Crystal record: CsKNa2Te2 (P-3m1)

The starting structure is a calculated one from the Alexandria database (agm004744480).

PBEsol: plane-wave DFT (VASP), gave the structure
HSE06: hybrid DFT (VASP), at the PBEsol geometry

Computing times, on virtual CPUs of a shared Intel Xeon server
Method | k-points | One run
PBEsol (VASP) | 5×5×3 | 40 s on 1 CPU
r2SCAN-L (VASP) | 5×5×3 | 11 min on 2 CPUs
r2SCAN (VASP) | 5×5×3 | 2.3 min on 1 CPU
HSE06 (VASP) | 3×3×2 | 4.8 min on 1 CPU
DD-RSH-CAM (VASP) | 3×3×2 | 5 min on 1 CPU
One run is the wall time to compute the 6-atom cell from scratch, at fixed geometry with those k-points, plus any analysis of its bands, orbitals and charges, which differs between methods. One run of DD-RSH-CAM (VASP) leaves out the run for its permittivity.

Spin-orbit coupling is left out of the properties listed below, though the crystal holds Te. For the thermal conductivity, force constants were fitted to randomly displaced supercells, with k-meshes of their own, for the phonons' Boltzmann equation with three-phonon, four-phonon and isotope scattering. The crystal is perfect, ordered and at its 0 K volume, and conduction and scattering by electrons are left out. With PBEsol, half of about 90 measured crystals came within a fifth and nine in ten within a factor of 1.7, not counting the softest and most anharmonic, for which no value is given. Heat that tunnels between modes is added, by Wigner's formula. Where vibrations are sensitive to thermal motion, as here, PBEsol has typically come out a sixth too low. A random alloy can conduct several times less than an ordered one, and tens of times less if its masses differ widely.

The crystal is trigonal (P-3m1). Its primitive cell in POSCAR format:
CsKNa2Te2
1.0
5.3493 0 0
-2.6747 4.6326 0
0 0 8.8246
Na K Te Cs
2 1 2 1
Direct
0.3333 0.6667 0.3351
0.6667 0.3333 0.6649
0 0 0.5
0.3333 0.6667 0.7138
0.6667 0.3333 0.2862
0 0 0

At 0 K, PBEsol finds no imaginary vibration at the zone centre.

Band gap (eV): PBEsol gives 1.91, HSE06 gives 2.81
Formation energy (eV/atom): PBEsol gives −0.975
Volume per atom (Å³): PBEsol gives 36.45
Mean lattice thermal conductivity at 300 K (W/(m K)): PBEsol gives 0.489

In PBEsol the gap is direct; the valence edge is mainly Te p; the conduction edge is mainly Te s and Na s. The machine-learned potential PET-OMAD-S+D3(BJ) disagrees on the volume per atom, giving 33.22 Å³. Local-orbital vdW-DF in the program SIESTA disagrees on the volume per atom, giving 39.20 Å³.